YIn4P5 (I-4m2)

YIn4P5 was modelled from ScAl4N5 (I-4m2; itself made from AlN by substitution) by replacing Al by In, then replacing Sc by Y, then replacing N by P.

The geometry is from r2SCAN (500 eV cutoff) under symmetry constraints. Values from the hybrid HSE06 and PBEsol follow a separate relaxation.

Computing times, on virtual CPUs of a shared AMD EPYC server
Method | k-points | One run
r2SCAN | 7×7×7 | 2.4 min on 1 CPU
PBEsol | 7×7×7 | 77 s on 1 CPU
r2SCAN+D3(BJ)-ATM | 7×7×7 | 2.1 min on 1 CPU
HISS | 4×4×4 | 2.9 min on 2 CPUs
HSE06 | 4×4×4 | 3.1 min on 2 CPUs
One run is the wall time to compute the 10-atom cell from scratch, at fixed geometry with those k-points, plus any analysis of its bands, orbitals and charges, which differs between methods. Semilocal runs correct the energies, forces and stresses of HISS and HSE06 for a coarse k-mesh, and a single run's time leaves them out.

The formation energy's elemental references include orthorhombic P. The HSE06 k-mesh is coarse, which can put its gap about 0.05 eV off.

Band gap (eV): r2SCAN gives 1.04, HSE06 gives 1.40, PBEsol gives 0.61
Formation energy (eV/atom): r2SCAN gives −0.532, HSE06 gives −0.494, PBEsol gives −0.344
Volume per atom (Å³): r2SCAN gives 26.86, HSE06 gives 26.79, PBEsol gives 26.39
Harmonic-mean electron mass (m_e): r2SCAN gives 0.124, HSE06 gives 0.129, PBEsol gives 0.095

In r2SCAN the gap is indirect; the valence edge is mainly P p; the conduction edge is mainly In s and P s. The hybrid HISS in a DFT program disagrees on the band gap, giving 1.80 eV. The tight-binding model GFN1-xTB has no result, as it failed a test of convergence.

At 0 K, r2SCAN finds no imaginary vibration at the zone centre, though PBEsol finds almost no stiffness against one strain.

data_YIn4P5
_symmetry_space_group_name_H-M 'I-4m2'
_symmetry_Int_Tables_number 119
_cell_length_a 4.223
_cell_length_b 4.223
_cell_length_c 30.122
_cell_angle_alpha 90
_cell_angle_beta 90
_cell_angle_gamma 90
loop_
_atom_site_label
_atom_site_fract_x
_atom_site_fract_y
_atom_site_fract_z
P1 0 0.5 0.0558
P2 0.5 0 0.1532
P3 0 0.5 0.25
In1 0 0 0.3954
In2 0 0 0.2016
Y1 0 0 0